Relaxed structures: AlIn5N6

Films of AlIn5N6 with (10-10) faces were cut to different thicknesses. Each has the bulk's composition, and bare surfaces. Indices refer to the conventional cell of the ordered crystal (P31m). The in-plane lattice was held at the bulk's, and all atoms relaxed.

AlIn5N6 (P31m), relaxed in PBE (GPAW):
{"group": "P31m", "cell": {"a": 6.053, "c": 5.649}, "sites": [["Al", "1a", 0, 0, 0.0013], ["In", "2b", "1/3", "2/3", 0.9995], ["In", "3c", 0, 0.3235, 0.5011], ["N", "1a", 0, 0, 0.3399], ["N", "2b", "1/3", "2/3", 0.3849], ["N", "3c", 0, 0.3021, 0.8889]]}

The (10-10) surface of AlIn5N6 (P31m), 5.3 Å film, relaxed in PBE (GPAW):
12
Lattice="6.053 0 0 0 5.6486 0 0 0 16.5016" pbc="T T F"
N 1.066 2.156 6.387
In 0.836 0.098 6.672
In 5.168 2.904 6.661
N 4.926 4.973 6.66
N 4.041 1.877 8.251
In 2.071 2.78 8.251
N 2.191 4.969 8.251
Al 4.026 5.586 8.251
In 0.836 0.098 9.829
In 5.168 2.904 9.841
N 4.926 4.973 9.842
N 1.066 2.156 10.114

The (10-10) surface of AlIn5N6 (P31m), 10.5 Å film, relaxed in PBE (GPAW):
24
Lattice="6.053 0 0 0 5.6486 0 0 0 21.754" pbc="T T F"
N 1.066 2.165 6.345
In 0.851 0.125 6.734
In 5.187 2.911 6.699
N 4.964 4.971 6.734
N 4.033 1.899 8.22
In 2.077 2.814 8.151
Al 4.025 5.623 8.239
N 2.203 4.994 8.258
N 4.923 5.01 9.861
N 1.007 2.167 9.961
In 4.995 2.812 9.975
In 0.987 5.629 10.014
In 4.014 5.629 11.74
N 4.033 2.167 11.793
In 1.968 2.812 11.779
N 1.896 5.01 11.893
N 1.006 1.899 13.534
N 5.229 4.994 13.496
Al 0.998 5.623 13.514
In 5.103 2.814 13.603
In 3.877 0.125 15.02
N 1.938 4.971 15.02
In 2.161 2.911 15.055
N 4.093 2.165 15.409

The (10-10) surface of AlIn5N6 (P31m), 15.8 Å film, relaxed in PBE (GPAW):
36
Lattice="6.053 0 0 0 5.6486 0 0 0 27.0063" pbc="T T F"
N 1.076 2.164 6.343
In 5.195 2.911 6.686
N 4.973 4.97 6.744
In 0.858 0.128 6.751
N 4.038 1.901 8.207
In 2.082 2.817 8.152
Al 4.033 5.626 8.249
N 2.21 4.997 8.278
In 5.004 2.823 9.949
N 4.93 5.02 9.874
N 1.014 2.172 9.96
In 0.994 5.636 10.035
N 4.023 2.17 11.748
In 1.97 2.819 11.786
In 4.019 5.638 11.764
N 1.909 5.011 11.928
Al 0.991 0.002 13.503
N 1 1.918 13.503
In 5.089 2.827 13.503
N 5.219 5.016 13.503
N 1.909 5.011 15.079
In 1.97 2.819 15.22
In 4.019 5.638 15.242
N 4.023 2.17 15.258
N 1.014 2.172 17.046
In 0.994 5.636 16.971
In 5.004 2.823 17.057
N 4.93 5.02 17.132
N 2.21 4.997 18.728
N 4.038 1.901 18.799
Al 4.033 5.626 18.758
In 2.082 2.817 18.855
In 0.858 0.128 20.256
In 5.195 2.911 20.32
N 4.973 4.97 20.263
N 1.076 2.164 20.663
